Computed properties of BaSr3Ca2Tc2O12 (P-4)

This crystal was built from Ba2CaReO6 (I4/m) by replacing Re by Tc, then replacing 75% of the Ba by Sr in an ordered pattern.

Method
We optimised the atoms and lattice with plane-wave PBEsol in our DFT code, keeping the symmetry. We then ran the hybrid HSE06 (our DFT code) and the hybrid HSE12s+SOC (our DFT code) on the result. For comparison we relaxed it with the machine-learned potential SevenNet-0.

Computing times, on virtual CPUs of a shared AMD EPYC server
Method | k-points | One run
PBEsol (our DFT code) | 5×5×4 | 85 s on 1 CPU
r2SCAN (VASP) | 5×5×4 | not given
MS1 (VASP) | 5×5×4 | not given
HSE06 (our DFT code) | 5×5×4 | 2.2 min on 8 CPUs
HSE12s+SOC (our DFT code) | 5×5×4 | 11 min on 16 CPUs
SevenNet-0 | n/a | under 1 s on 1 CPU
PBEsol+DMFT (w2dynamics) | 6×6×4 | not given
One run is the wall time to compute the 20-atom cell from scratch, at fixed geometry with those k-points, plus any analysis of its bands, orbitals and charges, which differs between methods. DMFT's k-points and times are for primitive cells, which can have fewer atoms, and one run covers its bands and all the iterations of its loop.

HSE06 tends to make a metal's bands too wide and its moments too large, so a GGA is often nearer to measurement. HSE12s+SOC tends to make a metal's bands too wide and its moments too large, so a GGA is often nearer to measurement. HSE12s is a refit of the screened hybrid HSE06, with more exact exchange of half the range. The density of states is a broadened average over interpolated bands, and can be 20% or more from the value at the Fermi level itself. A review of the runs doubts the density of states, band gap and formation energy from HSE06 (our DFT code) and HSE12s+SOC (our DFT code), as the run may have ended in a false, metastable or unconverged electronic or spin state.

Properties
Property | PBEsol | HSE06 | HSE12s+SOC | SevenNet-0
Formation energy (eV/atom) | −2.490 | n/a | n/a | −2.450
Volume per atom (Å³) | 13.60 | n/a | n/a | 14.43
Density of states within 0.4 eV of E_F (states/eV per atom) | 0.52 | 0.35 | 0.26 | n/a

It has no band gap in PBEsol, and the states at the Fermi level are mainly Tc d and O p. It has none in HSE06 or HSE12s+SOC either. Dynamical mean-field theory (PBEsol+DMFT in w2dynamics; U = 4.2 eV and J = 0.58 eV on Tc d; a static U of 8 eV on O p) describes the paramagnet at 600 K. Such results depend on U and J, and some true Mott insulators stay metals. The paramagnet is a metal whose quasiparticles are damped, so its mass enhancement is rough. It has a mass enhancement of 1.6 and unscreened d moments of up to 0.7 μB.

Stability
At 0 K, SevenNet-0 finds it unstable, with imaginary vibration at the zone centre (down to 78i cm⁻¹). Its PBEsol energy of mixing from Ba2CaTcO6 and Sr2CaTcO6 in the I4/m structure is +5 meV/atom.

Structure
data_BaSr3Ca2Tc2O12
_symmetry_space_group_name_H-M 'P-4'
_symmetry_Int_Tables_number 81
_cell_length_a 5.722
_cell_length_b 5.722
_cell_length_c 8.308
_cell_angle_alpha 90
_cell_angle_beta 90
_cell_angle_gamma 90
loop_
_atom_site_label
_atom_site_fract_x
_atom_site_fract_y
_atom_site_fract_z
O1 0.5 0 0.4831
O2 0.5 0 0.022
O3 0.2136 0.17 0.2491
O4 0.6722 0.2833 0.2591
Ca1 0 0.5 0.2495
Sr1 0 0 0.5
Ba1 0.5 0.5 0
Sr2 0.5 0.5 0.5
Sr3 0 0 0
Tc1 0.5 0 0.2539